Relaxed structures: Mo2Cr3Fe

A uniaxial stress strained Mo2Cr3Fe along [11-20]. Positive strain is tensile. Indices refer to the conventional cell of the ordered crystal (R-3m). On the cubic axes of the simpler crystal in which Cr and Fe aren't told apart, [11-20] is of the type <110>. The atoms and the rest of the lattice relaxed, so that the only stress is the imposed one.

Mo2Cr3Fe (R-3m), relaxed in LDA (VASP):
{"group": "R-3m", "cell": {"a": 4.631, "c": 11.763}, "sites": [["Cr", "9d", 0, 0.5, 0.5], ["Fe", "3a", 0, 0, 0], ["Mo", "6c", 0, 0, 0.3759]]}

Mo2Cr3Fe (R-3m), relaxed in OFR2 (VASP):
{"group": "R-3m", "cell": {"a": 4.66, "c": 11.849}, "sites": [["Cr", "9d", 0, 0.5, 0.5], ["Fe", "3a", 0, 0, 0], ["Mo", "6c", 0, 0, 0.3763]]}

Mo2Cr3Fe (R-3m), -3% uniaxial strain along [11-20], relaxed in r2SCAN (our DFT code):
{"group": "C2/m", "cell": {"a": 8.232, "b": 4.553, "c": 4.82, "beta": 124.06}, "sites": [["Cr", "2c", 0, 0, 0.5], ["Cr", "4f", 0.25, 0.25, 0.5], ["Fe", "2a", 0, 0, 0], ["Mo", "4i", 0.1264, 0.5, 0.8709]]}

Mo2Cr3Fe (R-3m), -3% uniaxial strain along [11-20], relaxed in PBEsol (our DFT code):
{"group": "C2/m", "cell": {"a": 8.188, "b": 4.529, "c": 4.803, "beta": 124.16}, "sites": [["Cr", "2c", 0, 0, 0.5], ["Cr", "4f", 0.25, 0.25, 0.5], ["Fe", "2a", 0, 0, 0], ["Mo", "4i", 0.1266, 0.5, 0.8722]]}

Mo2Cr3Fe (R-3m), -3% uniaxial strain along [11-20], relaxed in OFR2 (VASP):
{"group": "C2/m", "cell": {"a": 8.177, "b": 4.52, "c": 4.805, "beta": 124.01}, "sites": [["Cr", "2c", 0, 0, 0.5], ["Cr", "4f", 0.25, 0.25, 0.5], ["Fe", "2a", 0, 0, 0], ["Mo", "4i", 0.1263, 0.5, 0.8709]]}

Mo2Cr3Fe (R-3m), -3% uniaxial strain along [11-20], relaxed in HSE06 (our DFT code):
{"group": "C2/m", "cell": {"a": 8.232, "b": 4.525, "c": 4.743, "beta": 123.56}, "sites": [["Cr", "2c", 0, 0, 0.5], ["Cr", "4f", 0.25, 0.25, 0.5], ["Fe", "2a", 0, 0, 0], ["Mo", "4i", 0.1265, 0.5, 0.8737]]}

Mo2Cr3Fe (R-3m), -1.5% uniaxial strain along [11-20], relaxed in r2SCAN (our DFT code):
{"group": "C2/m", "cell": {"a": 8.178, "b": 4.623, "c": 4.808, "beta": 124.2}, "sites": [["Cr", "2c", 0, 0, 0.5], ["Cr", "4f", 0.25, 0.25, 0.5], ["Fe", "2a", 0, 0, 0], ["Mo", "4i", 0.125, 0.5, 0.8708]]}

Mo2Cr3Fe (R-3m), -1.5% uniaxial strain along [11-20], relaxed in PBEsol (our DFT code):
{"group": "C2/m", "cell": {"a": 8.136, "b": 4.599, "c": 4.788, "beta": 124.25}, "sites": [["Cr", "2c", 0, 0, 0.5], ["Cr", "4f", 0.25, 0.25, 0.5], ["Fe", "2a", 0, 0, 0], ["Mo", "4i", 0.1253, 0.5, 0.8719]]}

Mo2Cr3Fe (R-3m), -1.5% uniaxial strain along [11-20], relaxed in OFR2 (VASP):
{"group": "C2/m", "cell": {"a": 8.122, "b": 4.59, "c": 4.791, "beta": 124.11}, "sites": [["Cr", "2c", 0, 0, 0.5], ["Cr", "4f", 0.25, 0.25, 0.5], ["Fe", "2a", 0, 0, 0], ["Mo", "4i", 0.1249, 0.5, 0.8707]]}

Mo2Cr3Fe (R-3m), -1.5% uniaxial strain along [11-20], relaxed in HSE06 (our DFT code):
{"group": "C2/m", "cell": {"a": 8.157, "b": 4.595, "c": 4.751, "beta": 123.91}, "sites": [["Cr", "2c", 0, 0, 0.5], ["Cr", "4f", 0.25, 0.25, 0.5], ["Fe", "2a", 0, 0, 0], ["Mo", "4i", 0.1257, 0.5, 0.8742]]}

Mo2Cr3Fe (R-3m), +1.5% uniaxial strain along [11-20], relaxed in r2SCAN (our DFT code):
{"group": "C2/m", "cell": {"a": 8.081, "b": 4.764, "c": 4.792, "beta": 124.62}, "sites": [["Cr", "2c", 0, 0, 0.5], ["Cr", "4f", 0.25, 0.25, 0.5], ["Fe", "2a", 0, 0, 0], ["Mo", "4i", 0.1229, 0.5, 0.8728]]}

Mo2Cr3Fe (R-3m), +1.5% uniaxial strain along [11-20], relaxed in PBEsol (our DFT code):
{"group": "C2/m", "cell": {"a": 8.042, "b": 4.739, "c": 4.763, "beta": 124.53}, "sites": [["Cr", "2c", 0, 0, 0.5], ["Cr", "4f", 0.25, 0.25, 0.5], ["Fe", "2a", 0, 0, 0], ["Mo", "4i", 0.1233, 0.5, 0.8734]]}

Mo2Cr3Fe (R-3m), +1.5% uniaxial strain along [11-20], relaxed in OFR2 (VASP):
{"group": "C2/m", "cell": {"a": 8.024, "b": 4.73, "c": 4.77, "beta": 124.46}, "sites": [["Cr", "2c", 0, 0, 0.5], ["Cr", "4f", 0.25, 0.25, 0.5], ["Fe", "2a", 0, 0, 0], ["Mo", "4i", 0.1228, 0.5, 0.8725]]}

Mo2Cr3Fe (R-3m), +1.5% uniaxial strain along [11-20], relaxed in HSE06 (our DFT code):
{"group": "C2/m", "cell": {"a": 8.006, "b": 4.735, "c": 4.793, "beta": 124.96}, "sites": [["Cr", "2c", 0, 0, 0.5], ["Cr", "4f", 0.25, 0.25, 0.5], ["Fe", "2a", 0, 0, 0], ["Mo", "4i", 0.1235, 0.5, 0.8748]]}

Mo2Cr3Fe (R-3m), +3% uniaxial strain along [11-20], relaxed in r2SCAN (our DFT code):
{"group": "C2/m", "cell": {"a": 8.034, "b": 4.834, "c": 4.787, "beta": 124.85}, "sites": [["Cr", "2c", 0, 0, 0.5], ["Cr", "4f", 0.25, 0.25, 0.5], ["Fe", "2a", 0, 0, 0], ["Mo", "4i", 0.1223, 0.5, 0.8744]]}

Mo2Cr3Fe (R-3m), +3% uniaxial strain along [11-20], relaxed in PBEsol (our DFT code):
{"group": "C2/m", "cell": {"a": 8.0, "b": 4.809, "c": 4.753, "beta": 124.68}, "sites": [["Cr", "2c", 0, 0, 0.5], ["Cr", "4f", 0.25, 0.25, 0.5], ["Fe", "2a", 0, 0, 0], ["Mo", "4i", 0.1229, 0.5, 0.875]]}

Mo2Cr3Fe (R-3m), +3% uniaxial strain along [11-20], relaxed in LDA (VASP):
{"group": "C2/m", "cell": {"a": 7.924, "b": 4.77, "c": 4.727, "beta": 124.61}, "sites": [["Cr", "2c", 0, 0, 0.5], ["Cr", "4f", 0.25, 0.25, 0.5], ["Fe", "2a", 0, 0, 0], ["Mo", "4i", 0.1225, 0.5, 0.8747]]}

Mo2Cr3Fe (R-3m), +3% uniaxial strain along [11-20], relaxed in OFR2 (VASP):
{"group": "C2/m", "cell": {"a": 7.977, "b": 4.8, "c": 4.764, "beta": 124.67}, "sites": [["Cr", "2c", 0, 0, 0.5], ["Cr", "4f", 0.25, 0.25, 0.5], ["Fe", "2a", 0, 0, 0], ["Mo", "4i", 0.1222, 0.5, 0.8741]]}

Mo2Cr3Fe (R-3m), +3% uniaxial strain along [11-20], relaxed in HSE06 (our DFT code):
{"group": "C2/m", "cell": {"a": 7.938, "b": 4.805, "c": 4.81, "beta": 125.4}, "sites": [["Cr", "2c", 0, 0, 0.5], ["Cr", "4f", 0.25, 0.25, 0.5], ["Fe", "2a", 0, 0, 0], ["Mo", "4i", 0.1222, 0.5, 0.8747]]}

Mo2Cr3Fe (R-3m), +3% uniaxial strain along [11-20], other dimensions held, relaxed in r2SCAN (our DFT code):
{"group": "C2/m", "cell": {"a": 8.129, "b": 4.834, "c": 4.798, "beta": 124.39}, "sites": [["Cr", "2c", 0, 0, 0.5], ["Cr", "4f", 0.25, 0.25, 0.5], ["Fe", "2a", 0, 0, 0], ["Mo", "4i", 0.1231, 0.5, 0.8736]]}

Mo2Cr3Fe (R-3m), +3% uniaxial strain along [11-20], other dimensions held, relaxed in PBEsol (our DFT code):
{"group": "C2/m", "cell": {"a": 8.087, "b": 4.809, "c": 4.775, "beta": 124.37}, "sites": [["Cr", "2c", 0, 0, 0.5], ["Cr", "4f", 0.25, 0.25, 0.5], ["Fe", "2a", 0, 0, 0], ["Mo", "4i", 0.1232, 0.5, 0.874]]}

Mo2Cr3Fe (R-3m), +3% uniaxial strain along [11-20], other dimensions held, relaxed in OFR2 (VASP):
{"group": "C2/m", "cell": {"a": 8.072, "b": 4.8, "c": 4.779, "beta": 124.26}, "sites": [["Cr", "2c", 0, 0, 0.5], ["Cr", "4f", 0.25, 0.25, 0.5], ["Fe", "2a", 0, 0, 0], ["Mo", "4i", 0.1228, 0.5, 0.873]]}

Mo2Cr3Fe (R-3m), +3% uniaxial strain along [11-20], other dimensions held, relaxed in HSE06 (our DFT code):
{"group": "C2/m", "cell": {"a": 8.08, "b": 4.805, "c": 4.769, "beta": 124.39}, "sites": [["Cr", "2c", 0, 0, 0.5], ["Cr", "4f", 0.25, 0.25, 0.5], ["Fe", "2a", 0, 0, 0], ["Mo", "4i", 0.1238, 0.5, 0.875]]}
